Relaxed structures: LaAgSeTe

In LaAgSeTe, one Se atom in 8 was replaced by N or Bi. All runs used one cell of 32 atoms, in which the atoms and the lattice relaxed.

N substituting for Se in LaAgSeTe (R-3m), 1 in 8, relaxed in r2SCAN:
{"group": "R3m", "cell": {"a": 9.385, "c": 36.868}, "sites": [["Ag", "3a", 0, 0, 0.1909], ["Ag", "3a", 0, 0, 0.8167], ["Ag", "9b", 0.0002, 0.5001, 0.8053], ["Ag", "9b", 0.174, 0.348, 0.5284], ["La", "3a", 0, 0, 0.4051], ["La", "3a", 0, 0, 0.6124], ["La", "9b", 0.1695, 0.3391, 0.7184], ["La", "9b", 0.1944, 0.3888, 0.9463], ["N", "3a", 0, 0, 0.2862], ["Se", "3a", 0, 0, 0.6966], ["Se", "9b", 0.1704, 0.3408, 0.6358], ["Se", "9b", 0.1822, 0.3643, 0.03], ["Te", "3a", 0, 0, 0.1104], ["Te", "3a", 0, 0, 0.8919], ["Te", "9b", 0.1686, 0.3372, 0.2169], ["Te", "9b", 0.1741, 0.3481, 0.4488]]}

N substituting for Se in LaAgSeTe (R-3m), 1 in 8, relaxed in PBEsol:
{"group": "R3m", "cell": {"a": 9.252, "c": 35.997}, "sites": [["Ag", "3a", 0, 0, 0.1824], ["Ag", "3a", 0, 0, 0.808], ["Ag", "9b", 0.0004, 0.5002, 0.1963], ["Ag", "9b", 0.0157, 0.5078, 0.8039], ["La", "3a", 0, 0, 0.3886], ["La", "3a", 0, 0, 0.5947], ["La", "9b", 0.0056, 0.5028, 0.6139], ["La", "9b", 0.0536, 0.5268, 0.3879], ["N", "3a", 0, 0, 0.7143], ["Se", "3a", 0, 0, 0.3039], ["Se", "9b", 0.0082, 0.5041, 0.6974], ["Se", "9b", 0.0303, 0.5152, 0.3036], ["Te", "3a", 0, 0, 0.106], ["Te", "3a", 0, 0, 0.8888], ["Te", "9b", 0.0044, 0.5022, 0.1171], ["Te", "9b", 0.0169, 0.5084, 0.8843]]}

Bi substituting for Se in LaAgSeTe (R-3m), 1 in 8, spin-polarized, relaxed in r2SCAN:
{"group": "R3m", "cell": {"a": 9.674, "c": 35.899}, "sites": [["Ag", "3a", 0, 0, 0.2121], ["Ag", "3a", 0, 0, 0.8011], ["Ag", "9b", 0.0026, 0.5013, 0.8046], ["Ag", "9b", 0.0032, 0.5016, 0.1938], ["Bi", "3a", 0, 0, 0.2996], ["La", "3a", 0, 0, 0.3958], ["La", "3a", 0, 0, 0.6114], ["La", "9b", 0.0204, 0.5102, 0.6087], ["La", "9b", 0.1686, 0.3373, 0.7223], ["Se", "3a", 0, 0, 0.698], ["Se", "9b", 0.0018, 0.5009, 0.3034], ["Se", "9b", 0.1704, 0.3407, 0.0303], ["Te", "3a", 0, 0, 0.1142], ["Te", "3a", 0, 0, 0.8827], ["Te", "9b", 0.1674, 0.3349, 0.4468], ["Te", "9b", 0.1695, 0.3391, 0.2184]]}

Bi substituting for Se in LaAgSeTe (R-3m), 1 in 8, spin-polarized, relaxed in PBEsol:
{"group": "R3m", "cell": {"a": 9.549, "c": 34.862}, "sites": [["Ag", "3a", 0, 0, 0.2037], ["Ag", "3a", 0, 0, 0.7849], ["Ag", "9b", 0.1673, 0.3346, 0.5316], ["Ag", "9b", 0.168, 0.3359, 0.1362], ["Bi", "3a", 0, 0, 0.6991], ["La", "3a", 0, 0, 0.3898], ["La", "3a", 0, 0, 0.6035], ["La", "9b", 0.0043, 0.5022, 0.6099], ["La", "9b", 0.1767, 0.3535, 0.7256], ["Se", "3a", 0, 0, 0.3019], ["Se", "9b", 0.0071, 0.5036, 0.3032], ["Se", "9b", 0.1677, 0.3354, 0.0297], ["Te", "3a", 0, 0, 0.1189], ["Te", "3a", 0, 0, 0.8846], ["Te", "9b", 0.0008, 0.5004, 0.8856], ["Te", "9b", 0.005, 0.5025, 0.1159]]}
